Trigonal Ba3P2O2S6 from first principles

The starting structure is a calculated one, made by putting other elements into a structure from the Materials Project or the Crystallography Open Database and relaxing it with the learned potential PET-OMat.

How was it computed?
VASP relaxed the cell in r2SCAN, with PBE PAW potentials (O, P, S, Ba_sv_GW), a 520 eV cutoff, Gaussian smearing of 0.02 eV. That geometry also served for evGW0@r2SCAN (VASP). A copy was also relaxed with PBEsol (VASP).

Computing times, on virtual CPUs of a shared Intel Xeon server
Method | k-points | One run
r2SCAN (VASP) | 5×5×4 | not given
r2SCAN (GPAW) | 5×5×4 | 19 min on 8 CPUs
PBEsol (VASP) | 5×5×4 | not given
mBJ (VASP) | 5×5×4 | not given
r2SCAN-L (VASP) | 5×5×4 | not given
TPSSh (VASP) | 3×3×2 | not given
HSE06 (VASP) | 3×3×2 | not given
evGW0@r2SCAN (VASP) | 2×2×2 | not given
One run is the wall time to compute the 13-atom cell from scratch, at fixed geometry with those k-points, plus any analysis of its bands, orbitals and charges, which differs between methods.

The evGW0@r2SCAN gap is rough, as its basis and k-mesh aren't fully converged. The formation energy's elemental references include orthorhombic P and the S8 molecule.

Where are the atoms?
The crystal is trigonal (P-3m1). Its primitive cell in POSCAR format:
Ba3P2O2S6
1.0
6.8767 0 0
-3.4384 5.9554 0
0 0 7.8289
O P S Ba
2 2 6 3
Direct
0.3333 0.6667 0.0031
0.6667 0.3333 0.9969
0.3333 0.6667 0.8094
0.6667 0.3333 0.1906
0.1764 0.8236 0.703
0.8236 0.1764 0.297
0.1764 0.3527 0.703
0.8236 0.6473 0.297
0.6473 0.8236 0.703
0.3527 0.1764 0.297
0 0 0
0.3333 0.6667 0.3373
0.6667 0.3333 0.6627

What does the calculation predict?
Property | r2SCAN | evGW0@r2SCAN | PBEsol
Band gap (eV) | 2.48 | 4.08 | 1.86
Formation energy (eV/atom) | −1.905 | n/a | −1.720
Volume per atom (Å³) | 24.66 | n/a | 23.55
Harmonic-mean electron mass (m_e) | 0.535 | n/a | 0.496

In r2SCAN the gap is direct; the valence edge is mainly S p.

What is known of its stability?
At 0 K, the machine-learned potential MACE-MPA-0 finds it unstable, with imaginary vibration at the zone centre (down to 31i cm⁻¹).